Relaxed structures: Sr3Mg2Cu2As4

In Sr3Mg2Cu2As4, every Sr atom was replaced by Ca or Ba. Each began in the structure of Sr3Mg2Cu2As4, and the atoms and the lattice relaxed within its symmetry.

Sr3Mg2Cu2As4 (P-3m1), relaxed in HSE06:
{"group": "P-3m1", "cell": {"a": 4.339, "c": 15.934}, "sites": [["As", "2d", "1/3", "2/3", 0.1325], ["As", "2d", "1/3", "2/3", 0.6116], ["Cu", "2d", "1/3", "2/3", 0.867], ["Mg", "2d", "1/3", "2/3", 0.4403], ["Sr", "1a", 0, 0, 0], ["Sr", "2c", 0, 0, 0.2651]]}

Sr3Mg2Cu2As4 (P-3m1), relaxed in LDA+SOC:
{"group": "P-3m1", "cell": {"a": 4.236, "c": 15.584}, "sites": [["As", "2d", "1/3", "2/3", 0.132], ["As", "2d", "1/3", "2/3", 0.6138], ["Cu", "2d", "1/3", "2/3", 0.8672], ["Mg", "2d", "1/3", "2/3", 0.44], ["Sr", "1a", 0, 0, 0], ["Sr", "2c", 0, 0, 0.264]]}

Sr3Mg2Cu2As4 (P-3m1), relaxed in HISS:
{"group": "P-3m1", "cell": {"a": 4.331, "c": 15.909}, "sites": [["As", "2d", "1/3", "2/3", 0.1325], ["As", "2d", "1/3", "2/3", 0.6113], ["Cu", "2d", "1/3", "2/3", 0.8672], ["Mg", "2d", "1/3", "2/3", 0.4401], ["Sr", "1a", 0, 0, 0], ["Sr", "2c", 0, 0, 0.265]]}

Ca3Mg2Cu2As4 (P-3m1), relaxed in HSE06:
{"group": "P-3m1", "cell": {"a": 4.26, "c": 15.047}, "sites": [["As", "2d", "1/3", "2/3", 0.1302], ["As", "2d", "1/3", "2/3", 0.6195], ["Ca", "1a", 0, 0, 0], ["Ca", "2c", 0, 0, 0.2605], ["Cu", "2d", "1/3", "2/3", 0.869], ["Mg", "2d", "1/3", "2/3", 0.4368]]}

Ca3Mg2Cu2As4 (P-3m1), relaxed in LDA+SOC:
{"group": "P-3m1", "cell": {"a": 4.161, "c": 14.646}, "sites": [["As", "2d", "1/3", "2/3", 0.1292], ["As", "2d", "1/3", "2/3", 0.6228], ["Ca", "1a", 0, 0, 0], ["Ca", "2c", 0, 0, 0.259], ["Cu", "2d", "1/3", "2/3", 0.869], ["Mg", "2d", "1/3", "2/3", 0.4365]]}

Ca3Mg2Cu2As4 (P-3m1), relaxed in HISS:
{"group": "P-3m1", "cell": {"a": 4.253, "c": 15.055}, "sites": [["As", "2d", "1/3", "2/3", 0.1303], ["As", "2d", "1/3", "2/3", 0.6189], ["Ca", "1a", 0, 0, 0], ["Ca", "2c", 0, 0, 0.2606], ["Cu", "2d", "1/3", "2/3", 0.8692], ["Mg", "2d", "1/3", "2/3", 0.4368]]}

Ba3Mg2Cu2As4 (P-3m1), relaxed in LDA+SOC:
{"group": "P-3m1", "cell": {"a": 4.314, "c": 16.56}, "sites": [["As", "2d", "1/3", "2/3", 0.1341], ["As", "2d", "1/3", "2/3", 0.6061], ["Ba", "1a", 0, 0, 0], ["Ba", "2c", 0, 0, 0.2683], ["Cu", "2d", "1/3", "2/3", 0.8654], ["Mg", "2d", "1/3", "2/3", 0.4433]]}

Ba3Mg2Cu2As4 (P-3m1), relaxed in HISS:
{"group": "P-3m1", "cell": {"a": 4.419, "c": 16.868}, "sites": [["As", "2d", "1/3", "2/3", 0.1345], ["As", "2d", "1/3", "2/3", 0.6042], ["Ba", "1a", 0, 0, 0], ["Ba", "2c", 0, 0, 0.2692], ["Cu", "2d", "1/3", "2/3", 0.8652], ["Mg", "2d", "1/3", "2/3", 0.4436]]}

Ca3Mg2Cu2As4 (P-3m1), held on the lattice of Sr3Mg2Cu2As4, relaxed in HSE06:
{"group": "P-3m1", "cell": {"a": 4.339, "c": 15.935}, "sites": [["As", "2d", "1/3", "2/3", 0.1309], ["As", "2d", "1/3", "2/3", 0.6165], ["Ca", "1a", 0, 0, 0], ["Ca", "2c", 0, 0, 0.2617], ["Cu", "2d", "1/3", "2/3", 0.8685], ["Mg", "2d", "1/3", "2/3", 0.4373]]}

Ca3Mg2Cu2As4 (P-3m1), held on the lattice of Sr3Mg2Cu2As4, relaxed in LDA+SOC:
{"group": "P-3m1", "cell": {"a": 4.237, "c": 15.584}, "sites": [["As", "2d", "1/3", "2/3", 0.1301], ["As", "2d", "1/3", "2/3", 0.6196], ["Ca", "1a", 0, 0, 0], ["Ca", "2c", 0, 0, 0.2601], ["Cu", "2d", "1/3", "2/3", 0.8687], ["Mg", "2d", "1/3", "2/3", 0.4368]]}

Ca3Mg2Cu2As4 (P-3m1), held on the lattice of Sr3Mg2Cu2As4, relaxed in HISS:
{"group": "P-3m1", "cell": {"a": 4.331, "c": 15.909}, "sites": [["As", "2d", "1/3", "2/3", 0.131], ["As", "2d", "1/3", "2/3", 0.6159], ["Ca", "1a", 0, 0, 0], ["Ca", "2c", 0, 0, 0.2618], ["Cu", "2d", "1/3", "2/3", 0.8686], ["Mg", "2d", "1/3", "2/3", 0.4372]]}
